Relaxed structures: KCuMnS2

Films of KCuMnS2 with (100) faces were cut to different thicknesses. Each has the bulk's composition, and bare surfaces. The in-plane lattice was held at the bulk's, and all atoms relaxed.

The (100) surface of KCuMnS2 (I-4m2), 3.9 Å film, spin-polarized, relaxed in PBEsol (VASP):
10
Lattice="3.8801 0 0 0 13.116 0 0 0 14.943" pbc="T T F"
S 1.94 2.019 5.073
Mn 0 3.252 5.306
K 0 13.034 6.414
Cu 1.94 3.486 6.898
S 0 4.441 7.345
S 1.94 10.999 7.598
Cu 0 10.044 8.045
K 1.94 6.476 8.529
Mn 1.94 9.81 9.637
S 0 8.577 9.87

The (100) surface of KCuMnS2 (I-4m2), 5.8 Å film, spin-polarized, relaxed in PBEsol (VASP):
15
Lattice="3.8801 0 0 0 13.116 0 0 0 16.886" pbc="T T F"
S 1.94 2.35 6.268
S 1.94 10.917 6.385
K 1.94 6.651 6.583
Cu 0 10.011 6.747
Mn 0 3.298 7.017
Cu 1.94 2.385 8.443
S 0 5.099 8.443
S 0 8.376 8.443
Mn 1.94 9.756 8.443
K 0 12.858 8.443
Mn 0 3.298 9.869
Cu 0 10.011 10.139
K 1.94 6.651 10.303
S 1.94 10.917 10.501
S 1.94 2.35 10.619

The (100) surface of KCuMnS2 (I-4m2), 7.8 Å film, spin-polarized, relaxed in PBEsol (VASP):
20
Lattice="3.8801 0 0 0 13.116 0 0 0 18.8291" pbc="T T F"
S 1.94 1.865 4.84
Mn 0 3.097 4.951
K 0 0.017 6.633
S 0 4.665 6.681
Cu 1.94 3.261 6.768
S 1.94 11.167 8.16
K 1.94 6.478 8.424
Cu 0 10.168 8.516
Mn 0 3.299 8.647
S 1.94 1.889 8.742
S 0 8.447 10.087
Mn 1.94 9.857 10.182
Cu 1.94 3.61 10.313
K 0 13.036 10.405
S 0 4.609 10.67
Cu 0 9.819 12.062
S 1.94 11.223 12.148
K 1.94 6.575 12.196
Mn 1.94 9.655 13.878
S 0 8.423 13.989
